Computed properties of HfTa4W5 (P4/mmm)

HfTa4W5 was modelled from TiTa4W5 (P4/mmm) by replacing Ti by Hf.

We optimised the atoms and lattice with plane-wave r2SCAN in VASP, keeping the symmetry. We then ran v2-sregTM (VASP) on the result. For comparison we relaxed it with PBEsol (VASP) and the machine-learned potential PET-OMAD-S.

Computing times, on virtual CPUs of a shared AMD EPYC server
Method | k-points | One run
r2SCAN (VASP) | 10×10×2 | 3.6 min on 6 CPUs
PBEsol (VASP) | 10×10×2 | 4.2 min on 2 CPUs
LAK (VASP) | 10×10×2 | 9.5 min on 6 CPUs
v2-sregTM (VASP) | 10×10×2 | 3.5 min on 2 CPUs
PET-OMAD-S | n/a | 1.1 s on 1 CPU
One run is the wall time to compute the 10-atom cell from scratch, at fixed geometry with those k-points, plus any analysis of its bands, orbitals and charges, which differs between methods.

Optical values are for the mean permittivity over polarisations, from direct transitions, broadened by 0.1 eV or more, and lack excitons, local fields and phonons. They have a k-mesh of their own (14×14×4), which can leave them a few per cent off. Free electrons have Gaussian fillings of 0.2 eV here, and an assumed damping of 0.1 eV. In tests on known metals, the reflectance of orange or red light was typically 5 points off, but up to 30 in coloured ones such as copper and gold. In tests on known crystals, the index and extinction at 193 nm were typically 0.1 off, and at times 0.6. v2-sregTM is a simplified and regularised form of Tao and Mo's meta-GGA. The density of states is a broadened average over interpolated bands, and can be 20% or more from the value at the Fermi level itself.

The crystal is tetragonal, P4/mmm (No. 123), with a = 3.240 Å, c = 16.319 Å. Its sites are Hf 1a (0, 0, 0); Ta 2g (0, 0, 0.2034), 2g (0, 0, 0.4014); W 1d (1/2, 1/2, 1/2), 2h (1/2, 1/2, 0.1074), 2h (1/2, 1/2, 0.3027).

At 0 K, PET-OMAD-S finds no imaginary vibration in a supercell of 40 atoms.

Property | r2SCAN | PBEsol | PET-OMAD-S | v2-sregTM
Formation energy (eV/atom) | −0.032 | −0.044 | −0.020 | n/a
Volume per atom (Å³) | 17.13 | 16.78 | 16.80 | n/a
Reflectance at 589 nm (%) | 47.9 | 51.7 | n/a | 48.8
Refractive index at 589 nm | 2.57 | 2.74 | n/a | 2.78
Extinction coefficient at 193 nm | 3.39 | 3.38 | n/a | 3.28
Bulk modulus (GPa) | n/a | n/a | 212 | n/a
Density of states at E_F (states/eV per atom) | 0.89 | 0.87 | n/a | 0.91

It has no band gap in r2SCAN, and the states at the Fermi level are mainly W d and Ta d. In GPAW, PBEsol gives a refractive index at 589 nm of 2.42 (while in VASP it gives 2.74) and an extinction coefficient at 193 nm of 3.10 (while in VASP it gives 3.38).